Relaxed structures: Zn6S5Se

One point defect at a time was put into Zn6S5Se: S vacancy (site 3 of 5); S vacancy (site 5 of 5); Zn vacancy (site 5 of 6). The perfect cell has 36 atoms. Its lattice was held, and the atoms relaxed.

Zn6S5Se (P3m1), relaxed in PBE (VASP):
{"group": "P3m1", "cell": {"a": 3.883, "c": 19.061}, "sites": [["S", "1a", 0, 0, 0.7941], ["S", "1b", "1/3", "2/3", 0.2871], ["S", "1b", "1/3", "2/3", 0.9582], ["S", "1c", "2/3", "1/3", 0.1228], ["S", "1c", "2/3", "1/3", 0.6301], ["Se", "1a", 0, 0, 0.4573], ["Zn", "1a", 0, 0, 0.3272], ["Zn", "1a", 0, 0, 0.6703], ["Zn", "1b", "1/3", "2/3", 0.1632], ["Zn", "1b", "1/3", "2/3", 0.8344], ["Zn", "1c", "2/3", "1/3", 0.5066], ["Zn", "1c", "2/3", "1/3", 0.9988]]}

A neutral S vacancy (site 3 of 5) in Zn6S5Se (P3m1), 36-atom cell, relaxed in PBE (VASP):
35
Lattice="5.8248 -3.3629 0 -5.8248 -3.3629 0 0 0 -19.0614" pbc="T T T"
Zn -3.883 -4.348 -18.984
S 0.031 -4.356 -16.703
S 3.852 -4.356 -16.703
S -3.883 -4.256 -16.592
Zn -1.92 -5.465 -16.006
Zn -0.021 -2.102 -16.006
Zn 1.942 -5.364 -15.567
S 0.055 -2.284 -13.633
S 3.829 -2.284 -13.633
Zn 1.942 -4.067 -13.341
Zn -1.581 -3.592 -12.71
Zn -0.36 -0.229 -12.71
Se 1.942 -3.502 -10.595
Se -1.95 -3.426 -10.33
Se 0.008 -0.063 -10.33
Zn 1.942 -1.322 -9.505
Zn 0.069 -4.501 -9.425
Zn 3.814 -4.501 -9.425
S 0.012 -4.501 -7.077
S 1.942 -1.159 -7.124
S -1.953 -1.138 -7.077
Zn -1.949 -3.39 -6.309
Zn 1.942 -3.37 -6.272
Zn 0.007 -0.027 -6.309
S -0.005 -6.689 -3.941
S -1.936 -3.326 -3.941
S 1.942 -3.321 -3.918
Zn 1.942 -5.571 -3.158
Zn -1.943 -5.555 -3.128
Zn 0.002 -2.192 -3.128
S -1.954 -5.5 -0.761
S 1.942 -5.514 -0.801
S 0.012 -2.137 -0.761
Zn 0.013 -4.391 0
Zn 3.87 -4.391 0

A neutral S vacancy (site 5 of 5) in Zn6S5Se (P3m1), 36-atom cell, relaxed in PBE (VASP):
35
Lattice="5.8248 -3.3629 0 -5.8248 -3.3629 0 0 0 -19.0614" pbc="T T T"
Zn 0.2 -4.358 -18.601
S -3.969 -4.422 -16.723
S -1.94 -1.211 -16.723
Zn 1.624 -5.317 -16.19
Zn 0.081 -2.645 -16.19
Zn 3.466 -2.472 -15.851
S 1.815 -5.605 -13.746
S -0.072 -2.335 -13.746
S 3.792 -2.284 -13.585
Zn -2.049 -3.348 -12.931
Zn -0.05 -0.085 -12.931
Zn 1.81 -3.428 -12.816
Se -1.989 -3.369 -10.414
Se -0.039 -0.022 -10.414
Se 1.9 -3.376 -10.347
Zn -0.053 -4.504 -9.427
Zn -1.964 -1.141 -9.415
Zn 1.904 -1.115 -9.415
S -3.879 -4.465 -7.047
S 0.004 -4.471 -7.047
S 3.892 -4.473 -7.047
Zn 0.007 -6.708 -6.242
Zn -1.932 -3.35 -6.242
Zn 1.958 -3.343 -6.248
S -5.781 -3.339 -3.867
S -1.908 -3.321 -3.867
S 2.015 -3.31 -3.867
Zn 1.966 -5.547 -3.081
Zn 0.053 -2.234 -3.081
Zn -1.852 -5.543 -3.029
S 1.997 -5.52 -0.709
S 0.091 -2.221 -0.709
S -1.76 -5.49 -0.638
Zn -3.778 -4.43 -0.017
Zn 3.973 -4.403 -0.017

A neutral Zn vacancy (site 5 of 6) in Zn6S5Se (P3m1), 36-atom cell, spin-polarized, relaxed in PBE (VASP):
{"group": "P31m", "cell": {"a": 6.726, "c": 19.061}, "sites": [["S", "1a", 0, 0, 0.3728], ["S", "1a", 0, 0, 0.8765], ["S", "2b", "1/3", "2/3", 0.3713], ["S", "2b", "1/3", "2/3", 0.8768], ["S", "3c", 0, 0.3332, 0.042], ["S", "3c", 0, 0.3337, 0.7118], ["S", "3c", 0, 0.666, 0.2067], ["Se", "3c", 0, 0.6935, 0.5405], ["Zn", "1a", 0, 0, 0.0011], ["Zn", "2b", "1/3", "2/3", 0.0014], ["Zn", "2b", "1/3", "2/3", 0.495], ["Zn", "3c", 0, 0.3326, 0.1668], ["Zn", "3c", 0, 0.3338, 0.8358], ["Zn", "3c", 0, 0.6662, 0.6698], ["Zn", "3c", 0, 0.6752, 0.3322]]}
